Relaxed structures: CoRh

Hydrostatic pressure was applied to CoRh. The atoms and the lattice relaxed at each pressure.

CoRh (P4/mmm), spin-polarized, relaxed in RPBE (VASP):
{"group": "P4/mmm", "cell": {"a": 2.679, "c": 10.777}, "sites": [["Co", "1b", 0, 0, 0.5], ["Co", "2h", 0.5, 0.5, 0.3507], ["Rh", "1c", 0.5, 0.5, 0], ["Rh", "2g", 0, 0, 0.1812]]}

CoRh (P4/mmm), at 3 GPa, spin-polarized, relaxed in PBE (Quantum ESPRESSO):
{"group": "P4/mmm", "cell": {"a": 2.648, "c": 10.656}, "sites": [["Co", "1b", 0, 0, 0.5], ["Co", "2h", 0.5, 0.5, 0.3513], ["Rh", "1c", 0.5, 0.5, 0], ["Rh", "2g", 0, 0, 0.1819]]}

CoRh (P4/mmm), at 3 GPa, spin-polarized, relaxed in RPBE (VASP):
{"group": "P4/mmm", "cell": {"a": 2.668, "c": 10.718}, "sites": [["Co", "1b", 0, 0, 0.5], ["Co", "2h", 0.5, 0.5, 0.351], ["Rh", "1c", 0.5, 0.5, 0], ["Rh", "2g", 0, 0, 0.1815]]}

CoRh (P4/mmm), at 6 GPa, spin-polarized, relaxed in PBE (Quantum ESPRESSO):
{"group": "P4/mmm", "cell": {"a": 2.639, "c": 10.609}, "sites": [["Co", "1b", 0, 0, 0.5], ["Co", "2h", 0.5, 0.5, 0.3515], ["Rh", "1c", 0.5, 0.5, 0], ["Rh", "2g", 0, 0, 0.1822]]}

CoRh (P4/mmm), at 6 GPa, spin-polarized, relaxed in RPBE (VASP):
{"group": "P4/mmm", "cell": {"a": 2.657, "c": 10.664}, "sites": [["Co", "1b", 0, 0, 0.5], ["Co", "2h", 0.5, 0.5, 0.3512], ["Rh", "1c", 0.5, 0.5, 0], ["Rh", "2g", 0, 0, 0.1818]]}

CoRh (P4/mmm), at 12 GPa, spin-polarized, relaxed in PBE (Quantum ESPRESSO):
{"group": "P4/mmm", "cell": {"a": 2.621, "c": 10.518}, "sites": [["Co", "1b", 0, 0, 0.5], ["Co", "2h", 0.5, 0.5, 0.3519], ["Rh", "1c", 0.5, 0.5, 0], ["Rh", "2g", 0, 0, 0.1827]]}

CoRh (P4/mmm), at 12 GPa, spin-polarized, relaxed in RPBE (VASP):
{"group": "P4/mmm", "cell": {"a": 2.637, "c": 10.565}, "sites": [["Co", "1b", 0, 0, 0.5], ["Co", "2h", 0.5, 0.5, 0.3516], ["Rh", "1c", 0.5, 0.5, 0], ["Rh", "2g", 0, 0, 0.1824]]}
